Relaxed structures: PbSi2CGe2

Biaxial strain was applied to PbSi2CGe2 in the (0001) plane. Positive strain is tensile. Indices refer to the conventional cell of the ordered crystal (P3m1). The atoms and the rest of the lattice relaxed, so that the only stress is the imposed one.

PbSi2CGe2 (P3m1), unstable to distortion according to a learned potential, relaxed in rVV10:
{"group": "P3m1", "cell": {"a": 3.277, "c": 12.666}, "sites": [["C", "1b", "1/3", "2/3", 0.9662], ["Ge", "1a", 0, 0, 0.198], ["Ge", "1c", "2/3", "1/3", 0.5104], ["Pb", "1b", "1/3", "2/3", 0.7613], ["Si", "1a", 0, 0, 0.9981], ["Si", "1c", "2/3", "1/3", 0.316]]}

PbSi2CGe2 (P3m1), -1.6% biaxial strain in the (0001) plane, relaxed in rVV10:
{"group": "P3m1", "cell": {"a": 3.224, "c": 12.786}, "sites": [["C", "1b", "1/3", "2/3", 0.9651], ["Ge", "1a", 0, 0, 0.197], ["Ge", "1c", "2/3", "1/3", 0.5132], ["Pb", "1b", "1/3", "2/3", 0.7587], ["Si", "1a", 0, 0, 0.9954], ["Si", "1c", "2/3", "1/3", 0.3205]]}

PbSi2CGe2 (P3m1), -0.8% biaxial strain in the (0001) plane, relaxed in rVV10:
{"group": "P3m1", "cell": {"a": 3.25, "c": 12.688}, "sites": [["C", "1b", "1/3", "2/3", 0.9655], ["Ge", "1a", 0, 0, 0.1976], ["Ge", "1c", "2/3", "1/3", 0.5119], ["Pb", "1b", "1/3", "2/3", 0.76], ["Si", "1a", 0, 0, 0.9968], ["Si", "1c", "2/3", "1/3", 0.3182]]}

PbSi2CGe2 (P3m1), +0.8% biaxial strain in the (0001) plane, relaxed in rVV10:
{"group": "P3m1", "cell": {"a": 3.303, "c": 12.657}, "sites": [["C", "1b", "1/3", "2/3", 0.9668], ["Ge", "1a", 0, 0, 0.1983], ["Ge", "1c", "2/3", "1/3", 0.5091], ["Pb", "1b", "1/3", "2/3", 0.7625], ["Si", "1a", 0, 0, 0.999], ["Si", "1c", "2/3", "1/3", 0.3143]]}

PbSi2CGe2 (P3m1), +1.6% biaxial strain in the (0001) plane, relaxed in rVV10:
{"group": "P3m1", "cell": {"a": 3.329, "c": 12.638}, "sites": [["C", "1b", "1/3", "2/3", 0.9673], ["Ge", "1a", 0, 0, 0.1987], ["Ge", "1c", "2/3", "1/3", 0.508], ["Pb", "1b", "1/3", "2/3", 0.7634], ["Si", "1a", 0, 0, 0.9998], ["Si", "1c", "2/3", "1/3", 0.3128]]}

PbSi2CGe2 (P3m1), +1.6% biaxial strain in the (0001) plane, other dimensions held, relaxed in rVV10:
{"group": "P3m1", "cell": {"a": 3.329, "c": 12.669}, "sites": [["C", "1b", "1/3", "2/3", 0.9675], ["Ge", "1a", 0, 0, 0.1986], ["Ge", "1c", "2/3", "1/3", 0.5074], ["Pb", "1b", "1/3", "2/3", 0.764], ["Si", "1a", 0, 0, 0], ["Si", "1c", "2/3", "1/3", 0.3125]]}
